Relaxed structures: Hf2Te3SCl4

In Hf2Te3SCl4, every S atom was replaced by O or Se. Each began in the structure of Hf2Te3SCl4, and the atoms and the lattice relaxed within its symmetry.

Hf2Te3SCl4 (Cm), relaxed in HSE06+D3 (VASP):
{"group": "Cm", "cell": {"a": 6.489, "b": 12.423, "c": 7.377, "beta": 111.91}, "sites": [["Cl", "4b", 0.227, 0.2187, 0.79], ["Cl", "4b", 0.2912, 0.2754, 0.2182], ["Hf", "4b", 0.005, 0.1466, 0.0015], ["S", "2a", 0.3056, 0, 0.0951], ["Te", "2a", 0.1309, 0.5, 0.8878], ["Te", "2a", 0.1592, 0, 0.348], ["Te", "2a", 0.3579, 0.5, 0.6498]]}

Hf2Te3OCl4 (Cm), relaxed in rev-vdW-DF2 (VASP):
{"group": "Cm", "cell": {"a": 6.385, "b": 12.005, "c": 7.163, "beta": 110.49}, "sites": [["Cl", "4b", 0.2222, 0.2127, 0.753], ["Cl", "4b", 0.4038, 0.2222, 0.2184], ["Hf", "4b", 0.0306, 0.1445, 0.9851], ["O", "2a", 0.1817, 0, 0.0433], ["Te", "2a", 0.0489, 0, 0.3825], ["Te", "2a", 0.1744, 0.5, 0.0359], ["Te", "2a", 0.2816, 0.5, 0.6254]]}

Hf2Te3OCl4 (Cm), relaxed in r2SCAN+D3(BJ) (VASP):
{"group": "Cm", "cell": {"a": 6.39, "b": 11.993, "c": 7.202, "beta": 110.18}, "sites": [["Cl", "4b", 0.2225, 0.2131, 0.7547], ["Cl", "4b", 0.4013, 0.2222, 0.2139], ["Hf", "4b", 0.0323, 0.1438, 0.9837], ["O", "2a", 0.18, 0, 0.0444], ["Te", "2a", 0.0428, 0, 0.3846], ["Te", "2a", 0.1801, 0.5, 0.0388], ["Te", "2a", 0.2849, 0.5, 0.6275]]}

Hf2Te3SeCl4 (Cm), relaxed in rev-vdW-DF2 (VASP):
{"group": "Cm", "cell": {"a": 6.541, "b": 12.502, "c": 7.292, "beta": 113.6}, "sites": [["Cl", "4b", 0.2205, 0.219, 0.7821], ["Cl", "4b", 0.2894, 0.2781, 0.2228], ["Hf", "4b", 0.0036, 0.1474, 0.0007], ["Se", "2a", 0.3401, 0, 0.11], ["Te", "2a", 0.1248, 0.5, 0.8802], ["Te", "2a", 0.1511, 0, 0.3585], ["Te", "2a", 0.357, 0.5, 0.6401]]}

Hf2Te3SeCl4 (Cm), relaxed in r2SCAN+D3(BJ) (VASP):
{"group": "Cm", "cell": {"a": 6.517, "b": 12.51, "c": 7.372, "beta": 113.12}, "sites": [["Cl", "4b", 0.2242, 0.2193, 0.787], ["Cl", "4b", 0.2853, 0.278, 0.2183], ["Hf", "4b", 0.0036, 0.1471, 0.001], ["Se", "2a", 0.3378, 0, 0.11], ["Te", "2a", 0.1267, 0.5, 0.8792], ["Te", "2a", 0.1484, 0, 0.3515], ["Te", "2a", 0.3607, 0.5, 0.6466]]}

Hf2Te3SeCl4 (Cm), held on the lattice of Hf2Te3SCl4, relaxed in HSE06+D3 (VASP):
{"group": "Cm", "cell": {"a": 6.489, "b": 12.423, "c": 7.38, "beta": 111.9}, "sites": [["Cl", "4b", 0.2261, 0.2197, 0.7889], ["Cl", "4b", 0.2835, 0.2777, 0.2163], ["Hf", "4b", 0.0033, 0.1471, 0.0012], ["Se", "2a", 0.335, 0, 0.1086], ["Te", "2a", 0.1286, 0.5, 0.8793], ["Te", "2a", 0.1424, 0, 0.3472], ["Te", "2a", 0.3683, 0.5, 0.6521]]}

Hf2Te3SeCl4 (Cm), held on the lattice of Hf2Te3SCl4, relaxed in rev-vdW-DF2 (VASP):
{"group": "Cm", "cell": {"a": 6.5, "b": 12.43, "c": 7.163, "beta": 112.76}, "sites": [["Cl", "4b", 0.2224, 0.2191, 0.7785], ["Cl", "4b", 0.2874, 0.2781, 0.2262], ["Hf", "4b", 0.0036, 0.1473, 0.0008], ["Se", "2a", 0.3405, 0, 0.1092], ["Te", "2a", 0.1245, 0.5, 0.8811], ["Te", "2a", 0.1512, 0, 0.3643], ["Te", "2a", 0.357, 0.5, 0.6344]]}

Hf2Te3SeCl4 (Cm), held on the lattice of Hf2Te3SCl4, relaxed in r2SCAN+D3(BJ) (VASP):
{"group": "Cm", "cell": {"a": 6.486, "b": 12.435, "c": 7.265, "beta": 112.43}, "sites": [["Cl", "4b", 0.2256, 0.2193, 0.784], ["Cl", "4b", 0.2836, 0.2782, 0.2212], ["Hf", "4b", 0.0037, 0.1471, 0.001], ["Se", "2a", 0.3386, 0, 0.1097], ["Te", "2a", 0.1261, 0.5, 0.8794], ["Te", "2a", 0.1476, 0, 0.3559], ["Te", "2a", 0.3618, 0.5, 0.6424]]}
